Relaxed structures: MoPAs

One point defect at a time was put into MoPAs: Mo-on-As antisite (6-fold site); Mo interstitial. The perfect cell has 36 atoms. Its lattice was held, and the atoms relaxed.

MoPAs (Cm), relaxed in PBEsol (VASP):
{"group": "Cm", "cell": {"a": 8.769, "b": 3.205, "c": 7.579, "beta": 119.41}, "sites": [["As", "2a", 0.1054, 0.5, 0.8959], ["As", "2a", 0.133, 0, 0.5267], ["Mo", "2a", 0.1594, 0, 0.2063], ["Mo", "2a", 0.3478, 0.5, 0.7983], ["P", "2a", 0.3476, 0.5, 0.4711], ["P", "2a", 0.4067, 0, 0.1016]]}

A neutral Mo-on-As antisite (6-fold site) in MoPAs (Cm), 36-atom cell, relaxed in PBEsol (VASP):
36
Lattice="0.6931 4.8069 6.5987 0.6931 -4.8069 6.5987 8.7686 0 -0.0406" pbc="T T T"
As 3.05 0 0.645
Mo 0.592 0 1.314
As 1.49 -1.586 3.116
Mo 5.901 0 3.146
As 1.49 1.586 3.116
P 3.84 -1.551 3.47
P 8.185 0 3.451
P 3.84 1.551 3.47
Mo 4.421 -3.213 5.217
Mo 8.836 -1.605 5.214
Mo 8.836 1.605 5.214
Mo 4.421 3.213 5.217
Mo 4.389 0 5.284
P 1.876 -3.201 5.904
P 6.248 -1.573 5.857
P 1.874 0 5.913
P 6.248 1.573 5.857
P 1.876 3.201 5.904
As 8.133 -3.216 7.273
As 3.757 -1.611 7.3
As 8.149 0 7.256
As 3.757 1.611 7.3
As 8.133 3.216 7.273
Mo 5.639 -3.217 7.865
Mo 1.271 -1.616 7.929
Mo 5.664 0 7.908
Mo 1.271 1.616 7.929
Mo 5.639 3.217 7.865
As 6.568 -1.673 9.704
As 2.161 0 9.71
As 6.568 1.673 9.704
P 8.874 -1.612 10.064
P 4.462 0 10.064
P 8.874 1.612 10.064
Mo 9.512 0 11.801
P 6.944 0 12.503

A neutral Mo interstitial in MoPAs (Cm), 36-atom cell, relaxed in PBEsol (VASP):
37
Lattice="0.6931 4.8069 6.5987 0.6931 -4.8069 6.5987 8.7686 0 -0.0406" pbc="T T T"
As 3.024 0 0.631
Mo 0.59 0 1.313
As 1.448 -1.572 3.091
As 5.852 0 3.126
As 1.448 1.572 3.091
P 8.156 0 3.445
P 3.701 -1.543 3.484
P 3.701 1.543 3.484
Mo 4.4 -3.123 5.206
Mo 8.858 -1.592 5.197
Mo 4.442 0 5.222
Mo 8.858 1.592 5.197
Mo 4.4 3.123 5.206
P 1.945 -3.161 5.894
P 6.272 -1.569 5.911
P 1.901 0 5.908
P 6.272 1.569 5.911
P 1.945 3.161 5.894
As 8.162 -3.186 7.201
As 8.162 3.186 7.201
As 3.795 -1.596 7.296
As 8.194 0 7.29
As 3.795 1.596 7.296
Mo 5.634 -3.261 7.876
Mo 1.32 -1.612 7.903
Mo 5.683 0 7.923
Mo 1.32 1.612 7.903
Mo 5.634 3.261 7.876
As 6.467 -1.912 9.623
As 6.467 1.912 9.623
As 2.211 0 9.684
P 8.979 -1.557 10.063
P 4.51 0 10.102
P 8.979 1.557 10.063
Mo 7.235 0 10.577
Mo 9.704 0 11.869
P 6.922 0 12.756
